Crystal record: Ga3AlNSb3 (Pmm2)

Ga3AlNSb3 was derived from Ga3AlNAs3 (Pmm2; itself made from GaAs by substitution) by replacing As by Sb.

Method
r2SCAN: meta-GGA DFT (VASP), gave the structure
PBEsol: plane-wave DFT (Quantum ESPRESSO), relaxed for itself
PET-OMat-S: machine-learned potential, relaxed for itself

Computing times, on virtual CPUs of a shared Intel Xeon server
Method | k-points | One run
r2SCAN (VASP) | 9×9×3 | not given
PBEsol (Quantum ESPRESSO) | 9×9×3 | 2.6 min on 8 CPUs
r2SCAN+rVV10 (VASP) | 9×9×3 | not given
HSEsol (VASP) | 5×5×2 | not given
PET-OMat-S | n/a | under 1 s on 1 CPU
One run is the wall time to compute the 8-atom cell from scratch, at fixed geometry with those k-points, plus any analysis of its bands, orbitals and charges, which differs between methods.

A machine-learned potential finds that this structure, once disturbed, distorts and gains at least 102 meV per atom. The density of states is a broadened average over interpolated bands, and can be 20% or more from the value at the Fermi level itself.

Structure
The crystal is orthorhombic (Pmm2). Its primitive cell in JSON:
{"lattice_angstrom": [[3.9403, 0.0, 0.0], [0.0, 4.1559, 0.0], [0.0, 0.0, 11.3304]], "species": ["N", "Al", "Ga", "Ga", "Ga", "Sb", "Sb", "Sb"], "fractional": [[0.5, 0.0, 0.8844], [0.0, 0.0, 0.9421], [0.5, 0.5, 0.2316], [0.0, 0.0, 0.5202], [0.5, 0.5, 0.8093], [0.5, 0.0, 0.3705], [0.0, 0.5, 0.6568], [0.0, 0.5, 0.085]]}

Stability
At 0 K, PET-OMat-S finds it unstable, with imaginary vibration at the zone centre (down to 43i cm⁻¹).

Properties
Property | r2SCAN | PBEsol | PET-OMat-S
Formation energy (eV/atom) | −0.077 | −0.013 | −0.005
Volume per atom (Å³) | 23.19 | 22.81 | 23.89
Density of states at E_F (states/eV per atom) | 0.12 | 0.14 | n/a

It has no band gap in r2SCAN, and the states at the Fermi level are mainly Sb p and Ga p.